Crystal record: BaSrPd4As4 (Cmmm)

BaSrPd4As4 was modelled from SrPd2As2 (I4/mmm) by replacing 50% of the Sr by Ba in an ordered pattern.

The geometry is from PBEsol (VASP, 520 eV cutoff) under symmetry constraints. Values from the machine-learned potential PET-OMat-S follow a separate relaxation.

Computing times, on virtual CPUs of a shared server
Method | k-points | One run
PBEsol (VASP) | 6×6×5 | 4.4 min on 1 CPU
r2SCAN (VASP) | 6×6×5 | 5.6 min on 2 CPUs
PET-OMat-S | n/a | under 1 s on 1 CPU
One run is the wall time to compute the 10-atom cell from scratch, at fixed geometry with those k-points, plus any analysis of its bands, orbitals and charges, which differs between methods.

The density of states is a broadened average over interpolated bands, and can be 20% or more from the value at the Fermi level itself.

Property | Method and value
Formation energy (eV/atom) | PBEsol gives −0.785, PET-OMat-S gives −0.746
Volume per atom (Å³) | PBEsol gives 20.02, PET-OMat-S gives 21.05
Density of states within 0.4 eV of E_F (states/eV per atom) | PBEsol gives 0.45

It has no band gap in PBEsol, and the states at the Fermi level are mainly Pd d and As p.

At 0 K, PET-OMat-S finds it unstable, with imaginary vibration at the zone centre (down to 36i cm⁻¹).

The crystal is orthorhombic (Cmmm). Its primitive cell in fractional coordinates:
a, b, c = 6.024, 6.024, 6.223 Å; α, β, γ = 90°, 90°, 62.44°
As 0.8739 0.8739 0.5
As 0.3721 0.3721 0
As 0.6279 0.6279 0
As 0.1261 0.1261 0.5
Ba 0 0 0
Sr 0.5 0.5 0.5
Pd 0 0.5 0.2548
Pd 0.5 0 0.7452
Pd 0.5 0 0.2548
Pd 0 0.5 0.7452